Crystal record: LiCo2S2O2 (Cm)

The starting structure is that of LiMn2O4 (Fd-3m), with half of the O replaced by S and Mn replaced by Co in one ordered arrangement.

We optimised the atoms and lattice with plane-wave PBEsol in VASP, keeping the symmetry. For comparison we relaxed it with the machine-learned potential PET-OMat-S and LAK (VASP).

Computing times, on virtual CPUs of a shared server
Method | k-points | One run
PBEsol (VASP) | 6×6×6 | 2.5 min on 6 CPUs
LAK (VASP) | 6×6×6 | 5 min on 16 CPUs
PET-OMat-S | n/a | under 1 s on 1 CPU
One run is the wall time to compute the 14-atom cell from scratch, at fixed geometry with those k-points, plus any analysis of its bands, orbitals and charges, which differs between methods.

The density of states is a broadened average over interpolated bands, and can be 20% or more from the value at the Fermi level itself. The orbitals' densities at the program's own Fermi level add up to more than the PBEsol density of states. Two such values in three are over 10% too low, and some by half. The properties listed below are for a state with no moment on Co. The formation energy's elemental references include the S8 molecule. A review of the runs doubts the density of states, as the average over energy may be centred away from the program's own Fermi level.

data_LiCo2S2O2
_symmetry_space_group_name_H-M 'Cm'
_symmetry_Int_Tables_number 8
_cell_length_a 10.291
_cell_length_b 6.061
_cell_length_c 6.342
_cell_angle_alpha 90
_cell_angle_beta 124.3
_cell_angle_gamma 90
loop_
_atom_site_label
_atom_site_fract_x
_atom_site_fract_y
_atom_site_fract_z
Li1 0.7003 0 0.1222
Li2 0.9657 0 0.0537
O1 0.1613 0 0.4769
O2 0.6091 0 0.793
O3 0.3711 0.2132 0.8666
S1 0.3872 0.2299 0.3805
S2 0.1219 0 0.8816
S3 0.6326 0 0.3993
Co1 0.142 0.2425 0.6453
Co2 0.3783 0 0.0976
Co3 0.3802 0 0.6409

Property | Method and value
Formation energy (eV/atom) | PBEsol gives −0.923
Bulk modulus (GPa) | PET-OMat-S gives 80
Density of states within 0.4 eV of E_F (states/eV per atom) | PBEsol gives 0.57, LAK gives 0.50

At 0 K, PET-OMat-S finds no imaginary vibration at the zone centre.